Crystal record: Ge2BiAsSe5 (Cm)

Ge2BiAsSe5 was derived from Ge2BiSbSe5 (Cm; itself made from Ge2Sb2Te5 by substitution) by replacing Sb by As.

How was it computed?
PBEsol: plane-wave DFT (our DFT code), gave the structure
PET-OMat-S: machine-learned potential, relaxed for itself
r2SCAN: meta-GGA DFT (our DFT code), relaxed for itself

Computing times, on virtual CPUs of a shared AMD EPYC server
Method | k-points | One run
PBEsol (our DFT code) | 6×6×4 | 86 s on 1 CPU
r2SCAN (our DFT code) | 6×6×4 | 76 s on 1 CPU
TASK (VASP) | 6×6×4 | not given
HSE06 (VASP) | 3×3×2 | not given
PET-OMat-S | n/a | under 1 s on 1 CPU
One run is the wall time to compute the 9-atom cell from scratch, at fixed geometry with those k-points, plus any analysis of its bands, orbitals and charges, which differs between methods. Semilocal runs correct the energies, forces and stresses of HSE06 (VASP) for a coarse k-mesh, and a single run's time leaves them out.

A machine-learned potential finds that this structure, once disturbed, distorts and gains at least 6 meV per atom. Spin-orbit coupling is left out of the properties listed below, though the crystal holds Bi.

Where are the atoms?
The crystal is monoclinic (Cm). Its primitive cell in fractional coordinates:
a, b, c = 6.962, 6.962, 9.016 Å; α, β, γ = 131.3°, 131.3°, 47.37°
Ge 0.4809 0.4809 0.9877
Ge 0.2748 0.2748 0.1853
Se 0.4114 0.4114 0.6041
Se 0.2122 0.2122 0.8243
Se 0.0043 0.0043 0.9923
Se 0.7986 0.7986 0.213
Se 0.618 0.618 0.3977
As 0.8884 0.8884 0.5675
Bi 0.1114 0.1114 0.4281

Bi has 6 Se at 2.79 to 3.09 Å; As has 6 Se at 2.50 to 2.95 Å.

What is known of its stability?
At 0 K, PBEsol finds it unstable, with imaginary vibration at the zone centre (down to 93i cm⁻¹).

What does the calculation predict?
Method | Band gap (eV) | Formation energy (eV/atom) | Volume per atom (Å³) | Highest TO phonon at Γ (cm⁻¹)
PBEsol | 0.00 | −0.192 | 24.77 | 201
PET-OMat-S | n/a | −0.194 | 27.08 | 214
r2SCAN | 0.26 | −0.171 | 26.96 | 236

It has no band gap in PBEsol.